Computed properties of Mg2TeH2 (I4/mmm)

Mg2TeH2 was derived from Ca2TeH2 (I4/mmm) by replacing Ca by Mg.

r2SCAN: meta-GGA DFT (VASP), gave the structure
PBEsol: plane-wave DFT (Quantum ESPRESSO), relaxed for itself
PET-MAD-S 1.6: machine-learned potential, relaxed for itself

Computing times, on virtual CPUs of a shared Intel Xeon server
Method | k-points | One run
r2SCAN (VASP) | 10×10×10 | not given
PBEsol (Quantum ESPRESSO) | 10×10×10 | 67 s on 1 CPU
MS2 (GPAW) | 10×10×10 | not given
r2SCAN-L (VASP) | 10×10×10 | not given
HSE06 (VASP) | 10×10×10 | not given
PET-MAD-S 1.6 | n/a | under 1 s on 1 CPU
One run is the wall time to compute the 5-atom cell from scratch, at fixed geometry with those k-points, plus any analysis of its bands, orbitals and charges, which differs between methods. HSE06 (VASP) takes its exact exchange from every second k-point along each axis.

A machine-learned potential finds that this structure, once disturbed, distorts and gains at least 8 meV per atom. The density of states is a broadened average over interpolated bands, and can be 20% or more from the value at the Fermi level itself.

Formation energy (eV/atom): r2SCAN gives −0.371, PBEsol gives −0.354, PET-MAD-S 1.6 gives −0.349
Volume per atom (Å³): r2SCAN gives 14.65, PBEsol gives 14.42, PET-MAD-S 1.6 gives 14.76
Bulk modulus (GPa): PBEsol gives 58, PET-MAD-S 1.6 gives 57
Density of states at E_F (states/eV per atom): r2SCAN gives 0.12, PBEsol gives 0.12
Highest phonon at Γ (cm⁻¹): PBEsol gives 1065, PET-MAD-S 1.6 gives 1049

It has no band gap in r2SCAN, and the states at the Fermi level are mainly Te p. It has none in HSE06 either.

At 0 K, PBEsol finds no imaginary vibration at the zone centre, though PET-MAD-S 1.6 finds it unstable, with imaginary vibration in a supercell of 40 atoms (down to 82i cm⁻¹).

The crystal is tetragonal (I4/mmm). Its primitive cell in fractional coordinates:
a, b, c = 3.635, 3.635, 6.111 Å; α, β, γ = 107.3°, 72.7°, 90°
H 0.75 0.75 0.5
H 0.25 0.25 0.5
Mg 0.3439 0.6561 0.3122
Mg 0.6561 0.3439 0.6878
Te 0 0 0